Crystal record: PbGe7 (P3m1)

PbGe7 was derived from SnGe7 (P3m1; itself made from Ge by substitution) by replacing Sn by Pb.

Method
Structure relaxed by PBEsol in our DFT code. Relaxed separately: the machine-learned potential PET-MAD-S 1.6 and RPBE (GPAW).

Computing times, on virtual CPUs of a shared Intel Xeon (Granite Rapids) server
Method | k-points | One run
PBEsol (our DFT code) | 10×10×3 | not given
RPBE (GPAW) | 10×10×3 | 2.8 min on 2 CPUs
rSCAN (GPAW) | 10×10×3 | 4.6 min on 4 CPUs
PET-MAD-S 1.6 | n/a | under 1 s on 1 CPU
One run is the wall time to compute the 8-atom cell from scratch, at fixed geometry with those k-points, plus any analysis of its bands, orbitals and charges, which differs between methods.

The density of states is a broadened average over interpolated bands, and can be 20% or more from the value at the Fermi level itself. PBEsol: This metal's shear constants change too much with the k-mesh or smearing to give.

Structure
The crystal is trigonal (P3m1). Its primitive cell in POSCAR format:
PbGe7
1.0
4.0991 0 0
-2.0496 3.55 0
0 0 13.6544
Ge Pb
7 1
Direct
0 0 0.4131
0 0 0.5929
0 0 0.8905
0.3333 0.6667 0.3556
0.6667 0.3333 0.6505
0.6667 0.3333 0.833
0.3333 0.6667 0.1753
0 0 0.0892

Properties
Property | PBEsol | PET-MAD-S 1.6 | RPBE
Formation energy (eV/atom) | 0.124 | 0.113 | 0.107
Volume per atom (Å³) | 24.84 | 25.29 | 26.84
Bulk modulus (GPa) | 58 | 54 | n/a
Density of states at E_F (states/eV per atom) | 0.16 | n/a | 0.14
Highest phonon at Γ (cm⁻¹) | 267 | 275 | n/a

It has no band gap in PBEsol, and the states at the Fermi level are mainly Ge p and Ge s.

Stability
At 0 K, PBEsol finds no imaginary vibration at the zone centre. In PBEsol it is unstable against its elements.